Relaxed structures: CaCu5

In CaCu5, a fraction x of the Cu atoms was replaced by Pt. Every composition used one cell of 6 atoms with 5 of these sites, and the atoms and the lattice relaxed.

CaCu5 (P6/mmm), relaxed in revPBE (SIESTA):
{"group": "P6/mmm", "cell": {"a": 5.186, "c": 4.091}, "sites": [["Ca", "1a", 0, 0, 0], ["Cu", "2c", "1/3", "2/3", 0], ["Cu", "3g", 0, 0.5, 0.5]]}

CaCu4Pt (P-6m2), relaxed in PBEsol (VASP):
{"group": "P-6m2", "cell": {"a": 5.039, "c": 4.13}, "sites": [["Ca", "1a", 0, 0, 0], ["Cu", "1e", "2/3", "1/3", 0], ["Cu", "3k", 0.5035, 0.007, 0.5], ["Pt", "1c", "1/3", "2/3", 0]]}

CaCu4Pt (P-6m2), relaxed in revPBE (SIESTA):
{"group": "P-6m2", "cell": {"a": 5.185, "c": 4.231}, "sites": [["Ca", "1a", 0, 0, 0], ["Cu", "1e", "2/3", "1/3", 0], ["Cu", "3k", 0.5032, 0.0065, 0.5], ["Pt", "1c", "1/3", "2/3", 0]]}

CaCu2Pt3 (Cmmm), relaxed in PBEsol (VASP):
{"group": "Cmmm", "cell": {"a": 5.027, "b": 9.138, "c": 4.283}, "sites": [["Ca", "2a", 0, 0, 0], ["Cu", "4f", 0.25, 0.25, 0.5], ["Pt", "2c", 0, 0.5, 0.5], ["Pt", "4i", 0, 0.3267, 0]]}

CaCu2Pt3 (Cmmm), relaxed in revPBE (SIESTA):
{"group": "Cmmm", "cell": {"a": 5.165, "b": 9.307, "c": 4.388}, "sites": [["Ca", "2a", 0, 0, 0], ["Cu", "4f", 0.25, 0.25, 0.5], ["Pt", "2c", 0, 0.5, 0.5], ["Pt", "4i", 0, 0.3292, 0]]}

CaCuPt4 (Cmmm), relaxed in PBEsol (VASP):
{"group": "Cmmm", "cell": {"a": 5.353, "b": 8.856, "c": 4.329}, "sites": [["Ca", "2a", 0, 0, 0], ["Cu", "2c", 0, 0.5, 0.5], ["Pt", "4f", 0.25, 0.25, 0.5], ["Pt", "4i", 0, 0.3382, 0]]}

CaCuPt4 (Cmmm), relaxed in revPBE (SIESTA):
{"group": "Cmmm", "cell": {"a": 5.447, "b": 9.08, "c": 4.417}, "sites": [["Ca", "2a", 0, 0, 0], ["Cu", "2c", 0, 0.5, 0.5], ["Pt", "4f", 0.25, 0.25, 0.5], ["Pt", "4i", 0, 0.3366, 0]]}

CaPt5 (P6/mmm), relaxed in r2SCAN (VASP):
{"group": "P6/mmm", "cell": {"a": 5.358, "c": 4.388}, "sites": [["Ca", "1a", 0, 0, 0], ["Pt", "2c", "1/3", "2/3", 0], ["Pt", "3g", 0, 0.5, 0.5]]}
